Relaxed structures: TaSe2

The amount of Si in TaSe2 was varied, by putting it in place of one Se atom (site 2 of 4) in cells of 48 and 12 atoms. In each cell the atoms and the lattice relaxed.

TaSe2 (P63mc), relaxed in r2SCAN+rVV10 (our DFT code):
{"group": "P6_3mc", "cell": {"a": 3.451, "c": 25.796}, "sites": [["Se", "2a", 0, 0, 0.0634], ["Se", "2a", 0, 0, 0.4346], ["Se", "2b", "1/3", "2/3", 0.6854], ["Se", "2b", "1/3", "2/3", 0.8143], ["Ta", "2b", "1/3", "2/3", 0.2499], ["Ta", "2b", "1/3", "2/3", 0.4988]]}

TaSe2 (P63mc), relaxed in LDA (GPAW):
{"group": "P6_3mc", "cell": {"a": 3.392, "c": 24.46}, "sites": [["Se", "2a", 0, 0, 0.066], ["Se", "2a", 0, 0, 0.4306], ["Se", "2b", "1/3", "2/3", 0.6828], ["Se", "2b", "1/3", "2/3", 0.8184], ["Ta", "2b", "1/3", "2/3", 0.2507], ["Ta", "2b", "1/3", "2/3", 0.498]]}

Si substituting for Se (site 2 of 4) in TaSe2 (P63mc), 3.12% Si, relaxed in rVV10 (our DFT code):
{"group": "P3m1", "cell": {"a": 7.034, "c": 25.7}, "sites": [["Se", "1a", 0, 0, 0.0648], ["Se", "1a", 0, 0, 0.4443], ["Se", "1a", 0, 0, 0.9335], ["Se", "1b", "1/3", "2/3", 0.1842], ["Se", "1b", "1/3", "2/3", 0.316], ["Se", "1c", "2/3", "1/3", 0.6846], ["Se", "1c", "2/3", "1/3", 0.8163], ["Se", "3d", 0.0001, 0.5, 0.9336], ["Se", "3d", 0.1651, 0.3301, 0.6843], ["Se", "3d", 0.1672, 0.3344, 0.8154], ["Se", "3d", 0.3315, 0.1658, 0.316], ["Se", "3d", 0.3338, 0.1669, 0.185], ["Se", "3d", 0.5001, 0.0001, 0.0648], ["Se", "3d", 0.5022, 0.0045, 0.5665], ["Se", "3d", 0.503, 0.006, 0.4312], ["Si", "1a", 0, 0, 0.545], ["Ta", "1b", "1/3", "2/3", 0.7492], ["Ta", "1b", "1/3", "2/3", 0.999], ["Ta", "1c", "2/3", "1/3", 0.2509], ["Ta", "1c", "2/3", "1/3", 0.4984], ["Ta", "3d", 0.1676, 0.3353, 0.2501], ["Ta", "3d", 0.1843, 0.3687, 0.499], ["Ta", "3d", 0.3333, 0.1666, 0.9989], ["Ta", "3d", 0.335, 0.1675, 0.7505]]}

Si substituting for Se (site 2 of 4) in TaSe2 (P63mc), 12.5% Si, relaxed in r2SCAN+rVV10 (our DFT code):
12
Lattice="3.441 0 0 -1.7205 -2.98 0 0 0 -24.8813" pbc="T T T"
Ta 1.706 -0.491 -24.723
Se 1.706 -2.478 -23.063
Se -0.015 -1.484 -20.019
Ta 1.706 -0.491 -18.385
Se -0.015 -1.484 -16.726
Si -0.015 -1.484 -14.383
Ta 1.706 -0.491 -12.708
Se -0.015 -1.484 -11.082
Se 1.706 -0.491 -7.934
Ta -0.015 -1.484 -6.268
Se 1.706 -0.491 -4.61
Se 1.706 -2.478 -1.506

Si substituting for Se (site 2 of 4) in TaSe2 (P63mc), 12.5% Si, relaxed in rVV10 (our DFT code):
12
Lattice="3.4912 0 0 -1.7456 -3.0234 0 0 0 -25.0445" pbc="T T T"
Ta 1.731 -0.498 -24.894
Se 1.731 -2.514 -23.204
Se -0.015 -1.506 -20.202
Ta 1.731 -0.498 -18.537
Se -0.015 -1.506 -16.85
Si -0.015 -1.506 -14.449
Ta 1.731 -0.498 -12.77
Se -0.015 -1.506 -11.108
Se 1.731 -0.498 -7.996
Ta -0.015 -1.506 -6.299
Se 1.731 -0.498 -4.611
Se 1.731 -2.514 -1.544

Si substituting for Se (site 2 of 4) in TaSe2 (P63mc), 12.5% Si, relaxed in LDA (GPAW):
12
Lattice="3.3641 0 0 -1.682 -2.9134 0 0 0 -24.2908" pbc="T T T"
Ta 1.668 -0.48 -24.142
Se 1.668 -2.422 -22.479
Se -0.014 -1.451 -19.7
Ta 1.668 -0.48 -18.051
Se -0.014 -1.451 -16.393
Si -0.014 -1.451 -14.063
Ta 1.668 -0.48 -12.356
Se -0.014 -1.451 -10.703
Se 1.668 -0.48 -7.725
Ta -0.014 -1.451 -6.052
Se 1.668 -0.48 -4.387
Se 1.668 -2.422 -1.527
